Relaxed structures: WMoSSe3

One point defect at a time was put into WMoSSe3: Se vacancy (site 2 of 3); W vacancy; S-on-W antisite. The perfect cell has 24 atoms. Its lattice was held, and the atoms relaxed.

WMoSSe3 (P3m1), relaxed in r2SCAN+D3(BJ) (VASP):
{"group": "P3m1", "cell": {"a": 3.267, "c": 12.858}, "sites": [["Mo", "1c", "2/3", "1/3", 0.2573], ["S", "1b", "1/3", "2/3", 0.3747], ["Se", "1b", "1/3", "2/3", 0.1266], ["Se", "1c", "2/3", "1/3", 0.6166], ["Se", "1c", "2/3", "1/3", 0.8776], ["W", "1b", "1/3", "2/3", 0.7472]]}

A neutral Se vacancy (site 2 of 3) in WMoSSe3 (P3m1), 24-atom cell, relaxed in r2SCAN+D3(BJ) (VASP):
{"group": "P3m1", "cell": {"a": 6.535, "c": 12.858}, "sites": [["Mo", "1a", 0, 0, 0.7421], ["Mo", "3d", 0.5, 0, 0.7416], ["S", "1b", "1/3", "2/3", 0.6242], ["S", "3d", 0.3326, 0.1663, 0.6243], ["Se", "1a", 0, 0, 0.1177], ["Se", "1b", "1/3", "2/3", 0.8725], ["Se", "3d", 0.0006, 0.5003, 0.3835], ["Se", "3d", 0.3338, 0.1669, 0.8725], ["Se", "3d", 0.503, 0.006, 0.126], ["W", "1b", "1/3", "2/3", 0.2543], ["W", "3d", 0.3167, 0.1583, 0.2534]]}

A neutral Se vacancy (site 2 of 3) in WMoSSe3 (P3m1), 24-atom cell, relaxed in rev-vdW-DF2 (VASP):
{"group": "P3m1", "cell": {"a": 6.537, "c": 12.872}, "sites": [["Mo", "1b", "1/3", "2/3", 0.742], ["Mo", "3d", 0.3333, 0.1667, 0.7415], ["S", "1c", "2/3", "1/3", 0.6233], ["S", "3d", 0.167, 0.3341, 0.6234], ["Se", "1b", "1/3", "2/3", 0.1156], ["Se", "1c", "2/3", "1/3", 0.8738], ["Se", "3d", 0.1664, 0.3329, 0.8738], ["Se", "3d", 0.3273, 0.1636, 0.1247], ["Se", "3d", 0.3338, 0.1669, 0.3851], ["W", "1c", "2/3", "1/3", 0.2544], ["W", "3d", 0.1754, 0.3509, 0.2535]]}

A neutral W vacancy in WMoSSe3 (P3m1), 24-atom cell, spin-polarized, relaxed in r2SCAN+D3(BJ) (VASP):
{"group": "P3m1", "cell": {"a": 6.535, "c": 12.858}, "sites": [["Mo", "1c", "2/3", "1/3", 0.7426], ["Mo", "3d", 0.1668, 0.3335, 0.7428], ["S", "1a", 0, 0, 0.6256], ["S", "3d", 0.0001, 0.5, 0.6252], ["Se", "1a", 0, 0, 0.8734], ["Se", "1c", "2/3", "1/3", 0.1289], ["Se", "1c", "2/3", "1/3", 0.3774], ["Se", "3d", 0.1644, 0.3288, 0.3831], ["Se", "3d", 0.1649, 0.3299, 0.122], ["Se", "3d", 0.5001, 0.0002, 0.8737], ["W", "3d", 0.0171, 0.5085, 0.2531]]}

A neutral W vacancy in WMoSSe3 (P3m1), 24-atom cell, spin-polarized, relaxed in rev-vdW-DF2 (VASP):
{"group": "P3m1", "cell": {"a": 6.537, "c": 12.872}, "sites": [["Mo", "1c", "2/3", "1/3", 0.7424], ["Mo", "3d", 0.1667, 0.3335, 0.7426], ["S", "1a", 0, 0, 0.6246], ["S", "3d", 0.0002, 0.5001, 0.6242], ["Se", "1a", 0, 0, 0.8747], ["Se", "1c", "2/3", "1/3", 0.1241], ["Se", "1c", "2/3", "1/3", 0.3822], ["Se", "3d", 0.1629, 0.3259, 0.3829], ["Se", "3d", 0.1635, 0.327, 0.1222], ["Se", "3d", 0.5001, 0.0002, 0.8749], ["W", "3d", 0.0068, 0.5034, 0.253]]}

A neutral S-on-W antisite in WMoSSe3 (P3m1), 24-atom cell, relaxed in r2SCAN+D3(BJ) (VASP):
24
Lattice="6.5345 0 0 -3.2673 5.6591 0 0 0 12.8581" pbc="T T T"
Se 1.719 0.889 1.479
Se 4.944 0.856 1.586
Se 3.31 3.743 1.592
Se 0.093 3.771 1.586
W 3.258 1.793 3.233
W -1.562 4.763 3.233
W 1.679 4.685 3.263
S -0.758 2.319 3.372
Se 1.545 0.989 4.79
Se 3.311 3.742 4.913
Se 4.832 0.84 5.015
Se 0.05 3.877 5.015
S 0.022 1.869 8.034
S 3.283 1.867 8.028
S -1.613 4.704 8.028
S 1.653 4.7 8.03
Mo 1.655 0.926 9.545
Mo 4.92 0.928 9.538
Mo 0.018 3.756 9.538
Mo 3.29 3.755 9.535
Se 0.019 1.87 11.222
Se 3.291 1.872 11.224
Se -1.614 4.695 11.224
Se 1.654 4.699 11.221

A neutral S-on-W antisite in WMoSSe3 (P3m1), 24-atom cell, relaxed in rev-vdW-DF2 (VASP):
24
Lattice="6.537 0 0 -3.2685 5.6612 0 0 0 12.872" pbc="T T T"
Se 1.716 0.891 1.455
Se 4.946 0.849 1.558
Se 3.322 3.738 1.569
Se 0.099 3.776 1.558
W 3.261 1.793 3.234
W -1.561 4.763 3.234
W 1.692 4.679 3.264
S -0.77 2.327 3.39
Se 1.514 1.008 4.792
Se 3.322 3.738 4.942
Se 4.815 0.825 5.059
Se 0.054 3.901 5.059
S 0.023 1.869 8.03
S 3.285 1.866 8.024
S -1.613 4.706 8.024
S 1.656 4.7 8.027
Mo 4.923 0.927 9.546
Mo 0.019 3.757 9.546
Mo 3.293 3.755 9.542
Mo 1.657 0.925 9.554
Se 1.657 4.699 11.249
Se 0.019 1.871 11.25
Se 3.293 1.872 11.253
Se -1.613 4.696 11.253
